Cs2V2I3Br3 (P-6m2)

This crystal was modelled from CsVBr3 (P63/mmc) by making a 1 + 1 superlattice of Br and I (0001) planes.

Structure relaxed by r2SCAN in our DFT code. Also run on that structure: the hybrid PBEsol0 (VASP) and LDA+U (VASP; U = 4 eV on V d). Relaxed separately: PBEsol (GPAW).

Computing times, on virtual CPUs of a shared Intel Xeon (Granite Rapids) server
Method | k-points | One run
r2SCAN (our DFT code) | 4×4×4 | 2 min on 6 CPUs
r2SCAN (VASP) | 4×4×4 | not given
PBEsol (GPAW) | 4×4×4 | not given
LDA+U (VASP) | 4×4×4 | not given
r2SCAN+rVV10 (VASP) | 4×4×4 | not given
PBEsol0 (VASP) | 2×2×2 | not given
One run is the wall time to compute the 10-atom cell from scratch, at fixed geometry with those k-points, plus any analysis of its bands, orbitals and charges, which differs between methods.

Spin-orbit coupling is left out of the properties listed below, though the crystal holds I. The formation energy's elemental references include the Br2 molecule and the I2 molecule. The spins were started parallel, and another order may lie lower.

The crystal is hexagonal, P-6m2 (No. 187), with a = 8.011 Å, c = 6.726 Å. Its sites are V 2g (0, 0, 0.258); I 3j (0.1633, 0.3267, 0); Br 3k (0.3030, 0.1515, 1/2); Cs 1e (2/3, 1/3, 0), 1d (1/3, 2/3, 1/2).

Property | Method and value
Band gap (eV) | r2SCAN gives 1.69, PBEsol0 gives 3.99, PBEsol gives 0.32, LDA+U gives 2.69
Formation energy (eV/atom) | r2SCAN gives −1.564, PBEsol gives −1.229
Spin moment per atom (μB) | r2SCAN gives 0.60, PBEsol0 gives 0.60, PBEsol gives 0.60, LDA+U gives 0.60
Volume per atom (Å³) | r2SCAN gives 37.38, PBEsol gives 34.97

In r2SCAN the valence edge is mainly V d; the conduction edge is mainly V d.

At 0 K, the machine-learned potential PET-OMat-S+D3(BJ) finds no imaginary vibration in a supercell of 80 atoms.